Computed properties of Rb2Ba2Cl3I3 (Pmmm)

This crystal was modelled from Cs2Pb2Cl3I3 (Pmmm; itself made from CsPbCl3 by substitution) by replacing Cs by K, then replacing Pb by Ba, then replacing K by Rb.

We optimised the atoms and lattice with plane-wave PBEsol in VASP, keeping the symmetry. We then ran the hybrid HSE06@PBE (GPAW) on the result. For comparison we relaxed it with the machine-learned potential PET-OMAD-S.

Computing times, on virtual CPUs of a shared server
Method | k-points | One run
PBEsol (VASP) | 4×4×2 | not given
HSE06@PBE (GPAW) | 2×2×1 | 43 s on 4 CPUs
PET-OMAD-S | n/a | under 1 s on 1 CPU
One run is the wall time to compute the 10-atom cell from scratch, at fixed geometry with those k-points, plus any analysis of its bands, orbitals and charges, which differs between methods.

A machine-learned potential finds that this structure, once disturbed, distorts and gains at least 93 meV per atom. Spin-orbit coupling is left out of the properties listed below, though the crystal holds I. The formation energy's elemental references include the I2 molecule.

Property | Method and value
Band gap (eV) | PBEsol gives 3.45, HSE06@PBE gives 4.36
Formation energy (eV/atom) | PBEsol gives −1.939, PET-OMAD-S gives −1.924
Volume per atom (Å³) | PBEsol gives 50.31, PET-OMAD-S gives 49.87
Harmonic-mean electron mass (m_e) | PBEsol gives 0.426

In PBEsol the gap is nearly direct; the valence edge is mainly I p; the conduction edge is mainly Rb s and I s.

At 0 K, PET-OMAD-S finds it unstable, with imaginary vibration at the zone centre (down to 60i cm⁻¹).

The crystal is orthorhombic (Pmmm). Its primitive cell in JSON:
{"lattice_angstrom": [[6.3679, 0.0, 0.0], [0.0, 6.7282, 0.0], [0.0, 0.0, 11.7437]], "species": ["Cl", "Cl", "Cl", "I", "I", "I", "Rb", "Rb", "Ba", "Ba"], "fractional": [[0.5, 0.5, 0.7498], [0.5, 0.5, 0.2502], [0.0, 0.5, 0.5], [0.0, 0.5, 0.0], [0.5, 0.0, 0.0], [0.5, 0.0, 0.5], [0.0, 0.0, 0.7472], [0.0, 0.0, 0.2528], [0.5, 0.5, 0.0], [0.5, 0.5, 0.5]]}